Crystal record: CrCuAl (I4mm)

This crystal was modelled from CrMnAl (I4mm) by replacing Mn by Cu.

Method
r2SCAN: meta-GGA DFT (VASP), gave the structure
HSE06: hybrid DFT (VASP), at the r2SCAN geometry
PBEsol: plane-wave DFT (VASP), relaxed for itself

Computing times, on virtual CPUs of a shared AMD EPYC server
Method | k-points | One run
r2SCAN (VASP) | 14×14×14 | not given
r2SCAN (GPAW) | 14×14×14 | 7.4 min on 8 CPUs
PBEsol (VASP) | 14×14×14 | not given
mBEEF (VASP) | 14×14×14 | not given
LAK (VASP) | 14×14×14 | not given
HSE06 (VASP) | 12×12×12 | not given
RPA@r2SCAN (VASP) | n/a | not given
One run is the wall time to compute the 3-atom cell from scratch, at fixed geometry with those k-points, plus any analysis of its bands, orbitals and charges, which differs between methods. HSE06 (VASP) takes its exact exchange from every second k-point along each axis. The RPA's time for a cell covers about twenty starts of its program, on the primitive cell and several k-meshes, which count as one run.

The cell's proportions changed by 44% as it relaxed. The properties listed below are for a state without spin. A further run found that under PBEsol a magnetic state lies lower, so the missing moment comes from the set-up and isn't that functional's prediction. Bulk CrCuAl was computed without spin, since parallel spins gain little or nothing in it. At its relaxed geometry under PBEsol, an antiparallel start keeps its moments and ends about 20 meV per magnetic atom lower, so the moment, gap and stability given are not the ground state's. The Fermi velocity is from interpolated bands, which at times puts it 10 to 20% too low. HSE06 tends to make a metal's bands too wide and its moments too large, so a GGA is often nearer to measurement. The density of states is a broadened average over interpolated bands, and can be 20% or more from the value at the Fermi level itself.

Structure
The crystal is tetragonal (I4mm). Its primitive cell in JSON:
{"lattice_angstrom": [[0.0, -2.553, 0.0], [-2.553, 0.0, 0.0], [1.2765, -1.2765, -5.6807]], "species": ["Al", "Cr", "Cu"], "fractional": [[0.6818, 0.3182, 0.6364], [0.0148, 0.9852, 0.9703], [0.348, 0.652, 0.3041]]}

Properties
Formation energy (eV/atom): r2SCAN gives 0.142, PBEsol gives 0.071
Volume per atom (Å³): r2SCAN gives 12.34, PBEsol gives 12.27
Density of states at E_F (states/eV per atom): r2SCAN gives 0.58, HSE06 gives 0.28, PBEsol gives 0.79
Highest phonon at Γ (cm⁻¹): PBEsol gives 343
Mean Fermi velocity (10⁵ m/s): r2SCAN gives 3.0, HSE06 gives 4.6, PBEsol gives 2.5

It has no band gap in r2SCAN, and the states at the Fermi level are mainly Cr d. It has none in HSE06 either.

Stability
At 0 K, r2SCAN finds almost no stiffness against one strain. In r2SCAN it is unstable against its elements, as long as it has no moment. The RPA's numerical error is about 5 meV per atom in a crystal with a clear gap and 15 in one without, or at times three times that, so it doesn't resolve smaller differences. Its formation energies count from magnetic elements whose own energies can be 0.1 to 0.2 eV per atom off. In RPA@r2SCAN (VASP), at the r2SCAN geometry, this crystal's formation energy from the elements is 0.023 eV/atom.